Relaxed structures: WAl12

The amount of Be in WAl12 was varied, by putting it in place of one Al atom in cells of 52, 26 and 13 atoms. In each cell the atoms and the lattice relaxed.

WAl12 (Im-3), relaxed in LAK (VASP):
{"group": "Im-3", "cell": {"a": 7.536}, "sites": [["Al", "24g", 0, 0.3092, 0.1862], ["W", "2a", 0, 0, 0]]}

Be substituting for Al in WAl12 (Im-3), 2.08% Be, relaxed in r2SCAN (our DFT code):
52
Lattice="-7.5386 -7.5206 0 -0.0031 -7.5175 -7.5144 -0.0031 -7.5175 7.5144" pbc="T T T"
Al -5.187 -11.281 -6.07
Al -6.129 -15.033 -5.216
Al -3.768 -8.977 -5.167
Al -1.409 -7.522 -5.198
Al -6.087 -12.687 -3.763
Al -1.458 -12.678 -3.755
W -3.773 -11.283 -3.766
Al -6.091 -9.876 -3.758
Al -1.464 -9.874 -3.761
Al -3.774 -13.598 -2.377
Al -3.779 -8.962 -2.359
Al -6.143 -15.041 -2.315
Al -1.425 -7.493 -2.267
Al -3.743 -6.067 -2.289
Al -5.184 -11.287 -1.452
Al -0.011 -12.722 -1.4
Al -2.377 -11.259 -1.437
Al -0.021 -9.82 -1.399
Al -0.019 -5.214 -1.392
Al -2.369 -3.817 -1.405
Al -0.008 -2.322 -1.404
Al -2.324 -16.453 0
Al -5.229 -16.442 0
W -7.531 -15.035 0
W -0.017 -15.039 0
Al -5.224 -13.636 0
Al -2.331 -13.633 0
Al -5.238 -8.932 0
Al -2.361 -8.806 0
Al -5.202 -6.123 0
Be -2.102 -6.083 0
Al -0.011 -12.722 1.4
Al -2.377 -11.259 1.437
Al -0.021 -9.82 1.399
Al -0.019 -5.214 1.392
Al -2.369 -3.817 1.405
Al -0.008 -2.322 1.404
Al -5.184 -11.287 1.452
Al -6.143 -15.041 2.315
Al -1.425 -7.493 2.267
Al -3.743 -6.067 2.289
Al -3.774 -13.598 2.377
Al -3.779 -8.962 2.359
Al -6.087 -12.687 3.763
Al -1.458 -12.678 3.755
W -3.773 -11.283 3.766
Al -6.091 -9.876 3.758
Al -1.464 -9.874 3.761
Al -6.129 -15.033 5.216
Al -3.768 -8.977 5.167
Al -1.409 -7.522 5.198
Al -5.187 -11.281 6.07

Be substituting for Al in WAl12 (Im-3), 2.08% Be, relaxed in PBEsol (our DFT code):
52
Lattice="-7.537 -7.5198 0 -0.0041 -7.5157 -7.5147 -0.0041 -7.5157 7.5147" pbc="T T T"
Al -5.179 -11.279 -6.079
Al -6.136 -15.03 -5.207
Al -3.768 -8.968 -5.16
Al -1.399 -7.521 -5.188
Al -6.095 -12.677 -3.763
Al -1.449 -12.665 -3.752
W -3.773 -11.28 -3.765
Al -6.102 -9.883 -3.759
Al -1.456 -9.88 -3.761
Al -3.774 -13.607 -2.388
Al -3.78 -8.951 -2.371
Al -6.152 -15.038 -2.326
Al -1.416 -7.491 -2.278
Al -3.737 -6.075 -2.297
Al -0.01 -12.711 -1.39
Al -5.176 -11.287 -1.443
Al -2.387 -11.253 -1.426
Al -0.026 -9.826 -1.389
Al -0.023 -5.206 -1.384
Al -2.38 -3.821 -1.395
Al -0.011 -2.331 -1.396
Al -5.22 -16.43 0
Al -2.333 -16.441 0
W -7.532 -15.031 0
W -0.017 -15.035 0
Al -5.214 -13.642 0
Al -2.342 -13.64 0
Al -5.232 -8.927 0
Al -2.381 -8.773 0
Al -5.172 -6.137 0
Be -2.113 -6.089 0
Al -0.01 -12.711 1.39
Al -5.176 -11.287 1.443
Al -2.387 -11.253 1.426
Al -0.026 -9.826 1.389
Al -0.023 -5.206 1.384
Al -2.38 -3.821 1.395
Al -0.011 -2.331 1.396
Al -6.152 -15.038 2.326
Al -1.416 -7.491 2.278
Al -3.737 -6.075 2.297
Al -3.774 -13.607 2.388
Al -3.78 -8.951 2.371
Al -6.095 -12.677 3.763
Al -1.449 -12.665 3.752
W -3.773 -11.28 3.765
Al -6.102 -9.883 3.759
Al -1.456 -9.88 3.761
Al -6.136 -15.03 5.207
Al -3.768 -8.968 5.16
Al -1.399 -7.521 5.188
Al -5.179 -11.279 6.079

Be substituting for Al in WAl12 (Im-3), 2.08% Be, relaxed in HSE06 (our DFT code):
52
Lattice="-7.5543 -7.5365 0 -0.005 -7.5315 -7.53 -0.005 -7.5315 7.53" pbc="T T T"
Al -5.192 -11.304 -6.088
Al -6.151 -15.062 -5.222
Al -3.777 -8.991 -5.169
Al -1.405 -7.537 -5.202
Al -6.109 -12.704 -3.771
Al -1.458 -12.694 -3.76
W -3.783 -11.304 -3.772
Al -6.112 -9.903 -3.766
Al -1.463 -9.902 -3.769
Al -3.785 -13.633 -2.392
Al -3.79 -8.973 -2.373
Al -6.168 -15.072 -2.328
Al -1.422 -7.507 -2.277
Al -3.751 -6.085 -2.304
Al -0.011 -12.741 -1.394
Al -5.189 -11.311 -1.449
Al -2.392 -11.278 -1.433
Al -0.027 -9.843 -1.393
Al -0.021 -5.219 -1.388
Al -2.383 -3.829 -1.4
Al -0.01 -2.333 -1.4
Al -5.236 -16.466 0
Al -2.337 -16.476 0
W -7.548 -15.064 0
W -0.02 -15.067 0
Al -5.231 -13.671 0
Al -2.345 -13.669 0
Al -5.248 -8.945 0
Al -2.384 -8.796 0
Al -5.192 -6.148 0
Be -2.099 -6.1 0
Al -0.011 -12.741 1.394
Al -5.189 -11.311 1.449
Al -2.392 -11.278 1.433
Al -0.027 -9.843 1.393
Al -0.021 -5.219 1.388
Al -2.383 -3.829 1.4
Al -0.01 -2.333 1.4
Al -6.168 -15.072 2.328
Al -1.422 -7.507 2.277
Al -3.751 -6.085 2.304
Al -3.785 -13.633 2.392
Al -3.79 -8.973 2.373
Al -6.109 -12.704 3.771
Al -1.458 -12.694 3.76
W -3.783 -11.304 3.772
Al -6.112 -9.903 3.766
Al -1.463 -9.902 3.769
Al -6.151 -15.062 5.222
Al -3.777 -8.991 5.169
Al -1.405 -7.537 5.202
Al -5.192 -11.304 6.088

Be substituting for Al in WAl12 (Im-3), 4.17% Be, relaxed in r2SCAN (our DFT code):
26
Lattice="0.0037 7.4961 0 7.5328 0.0037 0 0 0 -7.4945" pbc="T T T"
Al 7.511 2.303 -6.112
Al 2.352 3.737 -6.05
Al 5.153 3.711 -6.1
Al 7.511 5.191 -6.101
Al 1.402 0.003 -5.196
Al 6.113 0.024 -5.227
Al 3.792 1.442 -5.185
Al 3.765 6.049 -5.146
Al 1.455 2.342 -3.747
Al 6.079 2.358 -3.747
W 3.767 3.742 -3.747
Al 1.446 5.146 -3.747
Al 6.071 5.148 -3.747
Al 1.402 0.003 -2.298
Al 6.113 0.024 -2.268
Al 3.792 1.442 -2.309
Al 3.765 6.049 -2.348
Al 7.511 2.303 -1.383
Al 2.352 3.737 -1.444
Al 5.153 3.711 -1.394
Al 7.511 5.191 -1.394
W 0 -0.001 0
Al 2.345 1.388 0
Be 5.424 1.423 0
Al 2.301 6.09 0
Al 5.177 6.205 0

Be substituting for Al in WAl12 (Im-3), 4.17% Be, relaxed in PBEsol (our DFT code):
26
Lattice="0.0048 7.4914 0 7.5263 0.0048 0 0 0 -7.4986" pbc="T T T"
Al 7.505 2.311 -6.125
Al 2.357 3.733 -6.062
Al 5.137 3.707 -6.115
Al 7.5 5.18 -6.114
Al 1.393 0.003 -5.189
Al 6.119 0.025 -5.218
Al 3.794 1.43 -5.176
Al 3.762 6.055 -5.139
Al 1.445 2.35 -3.749
Al 6.087 2.368 -3.749
W 3.765 3.74 -3.749
Al 1.432 5.134 -3.749
Al 6.075 5.138 -3.749
Al 3.762 6.055 -2.36
Al 1.393 0.003 -2.31
Al 6.119 0.025 -2.281
Al 3.794 1.43 -2.323
Al 7.505 2.311 -1.373
Al 2.357 3.733 -1.437
Al 5.137 3.707 -1.383
Al 7.5 5.18 -1.385
W 0.002 0.002 0
Al 2.377 1.372 0
Be 5.408 1.415 0
Al 2.304 6.09 0
Al 5.154 6.233 0

Be substituting for Al in WAl12 (Im-3), 4.17% Be, relaxed in HSE06 (our DFT code):
26
Lattice="0.0069 7.5075 0 7.5467 0.0069 0 0 0 -7.5114" pbc="T T T"
Al 7.527 2.315 -6.134
Al 2.365 3.741 -6.069
Al 5.154 3.718 -6.122
Al 7.524 5.197 -6.123
Al 1.396 0.003 -5.202
Al 6.134 0.026 -5.232
Al 3.799 1.438 -5.183
Al 3.774 6.066 -5.148
Al 1.449 2.356 -3.756
Al 6.097 2.372 -3.756
W 3.775 3.749 -3.756
Al 1.443 5.148 -3.756
Al 6.09 5.149 -3.756
Al 3.774 6.066 -2.363
Al 1.396 0.003 -2.31
Al 6.134 0.026 -2.28
Al 3.799 1.438 -2.328
Al 7.527 2.315 -1.378
Al 2.365 3.741 -1.443
Al 5.154 3.718 -1.389
Al 7.524 5.197 -1.388
W 0.002 0.001 0
Al 2.374 1.378 0
Be 5.445 1.419 0
Al 2.309 6.105 0
Al 5.172 6.247 0

Be substituting for Al in WAl12 (Im-3), 8.33% Be, relaxed in r2SCAN (our DFT code):
13
Lattice="-3.7923 3.7039 3.7183 3.7923 -3.7039 3.7183 3.8043 3.7156 -3.7183" pbc="T T T"
Al 2.349 3.73 -1.477
Al 2.301 1.387 0
Be 5.516 1.431 0
Al -0.018 2.276 1.39
Al 0.004 5.132 1.443
Al 2.349 3.73 1.477
Al 3.774 -1.428 2.328
Al 1.402 -0.045 2.325
Al 3.797 1.428 2.275
Al -1.482 2.316 3.718
Al 1.435 2.401 3.718
W 3.802 3.696 3.718
Al 1.402 -0.045 5.111

Be substituting for Al in WAl12 (Im-3), 8.33% Be, relaxed in PBEsol (our DFT code):
13
Lattice="-3.7746 3.6995 3.7253 3.7746 -3.6995 3.7253 3.7884 3.7131 -3.7253" pbc="T T T"
Al 2.354 3.723 -1.467
Al 2.336 1.371 0
Be 5.465 1.417 0
Al -0.02 2.28 1.377
Al 0.007 5.114 1.426
Al 2.354 3.723 1.467
Al 3.755 -1.419 2.349
Al 1.38 -0.044 2.344
Al 3.782 1.414 2.299
Al -1.465 2.32 3.725
Al 1.403 2.436 3.725
W 3.788 3.7 3.725
Al 1.38 -0.044 5.106

Be substituting for Al in WAl12 (Im-3), 8.33% Be, relaxed in LAK (VASP):
13
Lattice="-3.7912 3.6958 3.7232 3.7912 -3.6958 3.7232 3.8027 3.7071 -3.7232" pbc="T T T"
Al 2.355 3.719 -1.466
Al 2.316 1.377 0
Be 5.498 1.423 0
Al -0.018 2.283 1.387
Al 0.004 5.107 1.439
Al 2.355 3.719 1.466
Al 3.773 -1.412 2.336
Al 1.396 -0.044 2.337
Al 3.796 1.411 2.285
Al -1.466 2.315 3.723
Al 1.414 2.408 3.723
W 3.8 3.687 3.723
Al 1.396 -0.044 5.109

Be substituting for Al in WAl12 (Im-3), 8.33% Be, relaxed in HSE06 (our DFT code):
13
Lattice="-3.7923 3.6961 3.7356 3.7923 -3.6961 3.7356 3.8139 3.7177 -3.7356" pbc="T T T"
Al 2.368 3.728 -1.483
Al 2.325 1.375 0
Be 5.54 1.431 0
W 0.021 7.396 0
Al -0.013 2.281 1.388
Al 0.003 5.12 1.433
Al 2.368 3.728 1.483
Al 3.78 -1.415 2.347
Al 1.389 -0.048 2.345
Al 3.795 1.424 2.303
Al -1.475 2.316 3.736
Al 1.414 2.433 3.736
Al 1.389 -0.048 5.126
